Relaxed structures: Ag2O3

Films of Ag2O3 with (010) faces were cut to different thicknesses. Each has the bulk's composition, and bare surfaces. The in-plane lattice was held at the bulk's, and all atoms relaxed.

The (010) surface of Ag2O3 (Fdd2), 6.5 Å film, relaxed in PBE:
10
Lattice="5.6324 0 0 -1.3283 3.6331 0 0 0 18.3685" pbc="T T F"
O 4.414 3.215 6.581
Ag 0.45 2.298 7.069
O 2.258 1.559 7.263
Ag 3.139 3.167 8.083
O -0.402 1.307 8.759
O 1.75 3.123 9.609
Ag 0.987 1.351 10.285
O -1.223 3.376 11.106
Ag 3.931 0.482 11.3
O 2.262 1.399 11.788

The (010) surface of Ag2O3 (Fdd2), 9.7 Å film, relaxed in PBE:
15
Lattice="5.6324 0 0 -1.3283 3.6331 0 0 0 21.6053" pbc="T T F"
O 4.426 3.256 6.575
Ag 0.481 2.366 7.053
O 2.278 1.613 7.291
Ag 3.183 3.211 8.11
O -0.342 1.378 8.721
O 1.829 3.147 9.702
Ag 1.024 1.327 10.239
O -1.205 3.295 10.803
Ag 3.994 0.353 11.367
O 2.205 1.226 11.903
O 5.005 1.274 12.884
Ag 1.129 0.401 13.495
O 1.523 3.397 14.314
Ag 3.738 1.498 14.553
O -1.178 3.266 15.031

The (010) surface of Ag2O3 (Fdd2), 12.9 Å film, relaxed in PBE:
20
Lattice="5.6324 0 0 -1.3283 3.6331 0 0 0 24.8422" pbc="T T F"
O 4.388 3.272 6.574
Ag 0.444 2.383 7.053
O 2.24 1.627 7.299
Ag 3.148 3.226 8.112
O -0.381 1.393 8.722
O 1.809 3.161 9.713
Ag 0.991 1.335 10.23
O 4.412 3.3 10.82
Ag 3.976 0.345 11.394
O 2.172 1.234 11.878
O 4.988 1.234 12.965
Ag 1.16 0.345 13.448
O 1.596 3.3 14.022
Ag 3.807 1.335 14.613
O -1.007 3.161 15.129
O 2.436 1.393 16.121
Ag 0.331 3.226 16.73
O -0.577 1.627 17.544
Ag 3.26 2.383 17.789
O 1.572 3.272 18.268
